Relaxed structures: Cu2ZnGeTe4

In Cu2ZnGeTe4, one Cu atom in 8 (site 2 of 2) was replaced by V or W. All runs used one cell of 32 atoms, in which the atoms and the lattice relaxed.

V substituting for Cu (site 2 of 2) in Cu2ZnGeTe4 (I-4), 1 in 8, spin-polarized, relaxed in r2SCAN (VASP):
{"group": "I-4", "cell": {"a": 8.569, "c": 24.18}, "sites": [["Cu", "2b", 0, 0, 0.5], ["Cu", "2c", 0, 0.5, 0.25], ["Cu", "2d", 0, 0.5, 0.75], ["Cu", "8g", 0.2453, 0.2497, 0.3731], ["Ge", "4e", 0, 0, 0.2502], ["Ge", "4f", 0, 0.5, 0.0003], ["Te", "8g", 0.0045, 0.7436, 0.6873], ["Te", "8g", 0.0055, 0.2431, 0.9329], ["Te", "8g", 0.0063, 0.2426, 0.4364], ["Te", "8g", 0.0069, 0.7432, 0.1879], ["V", "2a", 0, 0, 0], ["Zn", "8g", 0.2429, 0.7474, 0.3732]]}

V substituting for Cu (site 2 of 2) in Cu2ZnGeTe4 (I-4), 1 in 8, spin-polarized, relaxed in PBEsol (VASP):
{"group": "I-4", "cell": {"a": 8.502, "c": 23.976}, "sites": [["Cu", "2b", 0, 0, 0.5], ["Cu", "2c", 0, 0.5, 0.25], ["Cu", "2d", 0, 0.5, 0.75], ["Cu", "8g", 0.2454, 0.2501, 0.3734], ["Ge", "4e", 0, 0, 0.2504], ["Ge", "4f", 0, 0.5, 0.5002], ["Te", "8g", 0.0055, 0.741, 0.6867], ["Te", "8g", 0.0061, 0.2386, 0.933], ["Te", "8g", 0.0066, 0.2413, 0.4364], ["Te", "8g", 0.0075, 0.7414, 0.1876], ["V", "2a", 0, 0, 0], ["Zn", "8g", 0.2434, 0.7477, 0.3731]]}

W substituting for Cu (site 2 of 2) in Cu2ZnGeTe4 (I-4), 1 in 8, spin-polarized, relaxed in r2SCAN (VASP):
{"group": "I-4", "cell": {"a": 8.592, "c": 24.185}, "sites": [["Cu", "2b", 0, 0, 0.5], ["Cu", "2c", 0, 0.5, 0.25], ["Cu", "2d", 0, 0.5, 0.75], ["Cu", "8g", 0.2408, 0.2506, 0.3725], ["Ge", "4e", 0, 0, 0.2509], ["Ge", "4f", 0, 0.5, 0.5009], ["Te", "8g", 0.0042, 0.7424, 0.687], ["Te", "8g", 0.0045, 0.2435, 0.4366], ["Te", "8g", 0.0074, 0.7435, 0.1886], ["Te", "8g", 0.0076, 0.233, 0.9324], ["W", "2a", 0, 0, 0], ["Zn", "8g", 0.2411, 0.746, 0.3725]]}

W substituting for Cu (site 2 of 2) in Cu2ZnGeTe4 (I-4), 1 in 8, spin-polarized, relaxed in PBEsol (VASP):
{"group": "I-4", "cell": {"a": 8.528, "c": 24.017}, "sites": [["Cu", "2b", 0, 0, 0.5], ["Cu", "2c", 0, 0.5, 0.25], ["Cu", "2d", 0, 0.5, 0.75], ["Cu", "8g", 0.2414, 0.2494, 0.3724], ["Ge", "4e", 0, 0, 0.2506], ["Ge", "4f", 0, 0.5, 0.5016], ["Te", "8g", 0.0043, 0.7406, 0.687], ["Te", "8g", 0.0062, 0.2422, 0.4368], ["Te", "8g", 0.008, 0.7412, 0.188], ["Te", "8g", 0.0083, 0.2322, 0.9321], ["W", "2a", 0, 0, 0], ["Zn", "8g", 0.2401, 0.7465, 0.3727]]}
